Computed properties of Ba4RhP (C2/m)

The starting structure is a calculated one from the Alexandria database (agm005850342).

How was it computed?
Structure relaxed by r2SCAN in the program VASP. Also run on that structure: the hybrid HSE06 (VASP). Relaxed separately: PBEsol (GPAW) and the machine-learned potential MACE-MPA-0.

Computing times, on virtual CPUs of a shared Intel Xeon server
Method | k-points | One run
r2SCAN (VASP) | 8×8×5 | not given
r2SCAN (GPAW) | 8×8×5 | 9.6 min on 8 CPUs
PBEsol (GPAW) | 8×8×5 | 3.6 min on 6 CPUs
v2-sregTM (VASP) | 8×8×5 | not given
HSE06 (VASP) | 8×8×4 | not given
MACE-MPA-0 | n/a | under 1 s on 1 CPU
One run is the wall time to compute the 6-atom cell from scratch, at fixed geometry with those k-points, plus any analysis of its bands, orbitals and charges, which differs between methods. HSE06 (VASP) takes its exact exchange from every second k-point along each axis.

The formation energy's elemental references include orthorhombic P. HSE06 tends to make a metal's bands too wide and its moments too large, so a GGA is often nearer to measurement. The density of states is a broadened average over interpolated bands, and can be 20% or more from the value at the Fermi level itself. The k-mesh alone can make changes of about 3% in the density of states, so its trend here is hardly resolved.

Where are the atoms?
data_Ba4RhP
_symmetry_space_group_name_H-M 'C2/m'
_symmetry_Int_Tables_number 12
_cell_length_a 16.067
_cell_length_b 4.583
_cell_length_c 7.971
_cell_angle_alpha 90
_cell_angle_beta 98.95
_cell_angle_gamma 90
loop_
_atom_site_label
_atom_site_fract_x
_atom_site_fract_y
_atom_site_fract_z
P1 0 0.5 0.5
Rh1 0 0 0
Ba1 0.1027 0 0.3539
Ba2 0.3963 0 0.1321

What does the calculation predict?
Method | Formation energy (eV/atom) | Volume per atom (Å³) | Bulk modulus (GPa) | Density of states at E_F (states/eV per atom)
r2SCAN | −0.616 | 48.32 | n/a | 0.62
HSE06 | n/a | n/a | n/a | 0.53
PBEsol | −0.459 | 45.25 | n/a | 0.76
MACE-MPA-0 | −0.496 | 47.94 | 8 | n/a

It has no band gap in r2SCAN. It has none in HSE06 either.

What is known of its stability?
At 0 K, MACE-MPA-0 finds no imaginary vibration in a supercell of 48 atoms.